Relaxed structures: HfZrTiN3

In HfZrTiN3, every Ti atom was replaced by V or Nb. Each began in the structure of HfZrTiN3, and the atoms and the lattice relaxed within its symmetry.

HfZrVN3 (P3m1), held on the lattice of HfZrTiN3, relaxed in PBE (GPAW):
{"group": "P3m1", "cell": {"a": 3.17, "c": 7.711}, "sites": [["Hf", "1c", "2/3", "1/3", 0.6538], ["N", "1a", 0, 0, 0.8289], ["N", "1b", "1/3", "2/3", 0.4894], ["N", "1c", "2/3", "1/3", 0.1844], ["V", "1a", 0, 0, 0.3298], ["Zr", "1b", "1/3", "2/3", 0.0137]]}
